MgSc2ZrO6 (P4/mmm)

MgSc2ZrO6 was built from BaSc2ZrO6 (P4/mmm; itself made from LaAlO3 by substitution) by replacing Ba by Mg.

Our DFT code relaxed the cell in PBEsol, with our DFT code's soft PAW datasets, plane waves to 420 eV, Gaussian smearing of 0.02 eV. That geometry also served for the hybrid PBE0 (our DFT code). A copy was also relaxed with the machine-learned potential SevenNet-0+D3(BJ).

Computing times, on virtual CPUs of a shared Intel Xeon (Granite Rapids) server
Method | k-points | One run
PBEsol (our DFT code) | 7×7×3 | 9 s on 1 CPU
r2SCAN+rVV10 (VASP) | 7×7×3 | not given
PBE0 (our DFT code) | 4×4×2 | 2.8 min on 1 CPU
SevenNet-0+D3(BJ) | n/a | under 1 s on 1 CPU
One run is the wall time to compute the 10-atom cell from scratch, at fixed geometry with those k-points, plus any analysis of its bands, orbitals and charges, which differs between methods.

A machine-learned potential finds that this structure, once disturbed, distorts and gains at least 717 meV per atom.

The crystal is tetragonal (P4/mmm). Its primitive cell in JSON:
{"lattice_angstrom": [[3.8374, 0.0, 0.0], [0.0, 3.8374, 0.0], [0.0, 0.0, 8.1912]], "species": ["O", "O", "O", "O", "O", "O", "Sc", "Sc", "Zr", "Mg"], "fractional": [[0.5, 0.0, 0.8084], [0.0, 0.5, 0.8084], [0.0, 0.0, 0.0], [0.5, 0.0, 0.1916], [0.0, 0.5, 0.1916], [0.0, 0.0, 0.5], [0.0, 0.0, 0.7551], [0.0, 0.0, 0.2449], [0.5, 0.5, 0.0], [0.5, 0.5, 0.5]]}

Mg has 4 O at 2.71 Å; Sc has 6 O at 1.97 to 2.09 Å.

Method | Band gap (eV) | Formation energy (eV/atom) | Volume per atom (Å³) | Highest TO phonon at Γ (cm⁻¹)
PBEsol | 0.00 | −2.614 | 12.06 | 760
PBE0 | 1.09 | n/a | n/a | n/a
SevenNet-0+D3(BJ) | n/a | −2.623 | 12.43 | 803

It has no band gap in PBEsol.

At 0 K, PBEsol finds it unstable, with imaginary vibration at the zone centre (down to 291i cm⁻¹).